Tetragonal Y2ScBN4 from first principles

This crystal was modelled from Y2ScAlN4 (I4/mmm; itself made from ScN by substitution) by replacing Al by B.

Method
PBE: plane-wave DFT, gave the structure
SevenNet-l3i5: machine-learned potential, relaxed for itself

Computing times, on virtual CPUs of a shared Intel Xeon (Granite Rapids) server
Method | k-points | One run
PBE | 10×10×10 | 58 s on 1 CPU
SevenNet-l3i5 | n/a | under 1 s on 1 CPU
One run is the wall time to compute the 8-atom cell from scratch, at fixed geometry with those k-points, plus any analysis of its bands, orbitals and charges, which differs between methods.

A machine-learned potential finds that this structure, once disturbed, distorts and gains at least 687 meV per atom. The density of states is a broadened average over interpolated bands, and can be 20% or more from the value at the Fermi level itself. The orbitals' densities at the program's own Fermi level add up to more than the PBE density of states. Two such values in three are over 10% too low, and some by half.

Properties
Property | Method and value
Formation energy (eV/atom) | PBE gives −0.635, SevenNet-l3i5 gives −0.722
Volume per atom (Å³) | PBE gives 12.62, SevenNet-l3i5 gives 12.53
Bulk modulus (GPa) | PBE gives 134, SevenNet-l3i5 gives 141
Density of states at E_F (states/eV per atom) | PBE gives 0.13
Shear modulus (GPa) | PBE gives 81, SevenNet-l3i5 gives 77
Highest phonon at Γ (cm⁻¹) | PBE gives 788, SevenNet-l3i5 gives 672

It has no band gap in PBE, and the states at the Fermi level are mainly N p, Sc d and Y d.

Stability
At 0 K, PBE finds it unstable, with imaginary vibration at the zone centre (down to 488i cm⁻¹).

Structure
data_Y2ScBN4
_symmetry_space_group_name_H-M 'I4/mmm'
_symmetry_Int_Tables_number 139
_cell_length_a 4.827
_cell_length_b 4.827
_cell_length_c 8.669
_cell_angle_alpha 90
_cell_angle_beta 90
_cell_angle_gamma 90
loop_
_atom_site_label
_atom_site_fract_x
_atom_site_fract_y
_atom_site_fract_z
N1 0 0.5 0
N2 0 0 0.178
B1 0 0 0
Sc1 0 0 0.5
Y1 0 0.5 0.25